Orthorhombic ScAl2Si from first principles

This crystal was derived from ZrAl2Si (Cmcm) by replacing Zr by Sc.

Method
r2SCAN: meta-GGA DFT (our DFT code), gave the structure
HSE06: hybrid DFT (our DFT code), relaxed for itself
PBEsol: plane-wave DFT (our DFT code), relaxed for itself

Computing times, on virtual CPUs of a shared AMD EPYC server
Method | k-points | One run
r2SCAN (our DFT code) | 10×10×5 | 56 s on 1 CPU
PBEsol (our DFT code) | 10×10×5 | 42 s on 1 CPU
SCAN (VASP) | 10×10×5 | not given
HSE06 (our DFT code) | 8×8×4 | 83 s on 4 CPUs
One run is the wall time to compute the 8-atom cell from scratch, at fixed geometry with those k-points, plus any analysis of its bands, orbitals and charges, which differs between methods.

The resistivity is only the part that phonons cause in a perfect, ordered crystal, by the Boltzmann equation with harmonic phonons and no thermal expansion. In tests, half of 74 compounds measured 1.1 to 2 times r2SCAN's value, or 1.2 to 2.1 times PBEsol's, in part from their defects. A quarter measured more, carbides often several times as much, and a few about a third less than was computed. The mean over directions is the inverse of the mean conductivity, and is near a polycrystal's value. HSE06 tends to make a metal's bands too wide and its moments too large, so a GGA is often nearer to measurement.

Structure
The crystal is orthorhombic (Cmcm). Its primitive cell in extended XYZ format, in Å:
8
Lattice="1.878 -4.835 0 1.878 4.835 0 0 0 7.4531" pbc="T T T"
Al 1.878 -1.304 0.414
Al 1.878 1.304 7.039
Al 1.878 1.304 4.14
Al 1.878 -1.304 3.313
Si 1.878 2.579 1.863
Si 1.878 -2.579 5.59
Sc 1.878 -4.277 1.863
Sc 1.878 4.277 5.59

Stability
At 0 K, r2SCAN finds no imaginary vibration in a supercell of 256 atoms.

Properties
Method | Formation energy (eV/atom) | Volume per atom (Å³) | Resistivity from phonons at 300 K (mean over directions), in μΩ cm | Bulk modulus (GPa)
r2SCAN | −0.373 | 16.92 | 23.3 | n/a
HSE06 | −0.377 | 17.00 | n/a | n/a
PBEsol | −0.400 | 16.78 | 24.4 | 95

It has no band gap in r2SCAN, and the states at the Fermi level are mainly Sc d and Al p. It has none in HSE06 either.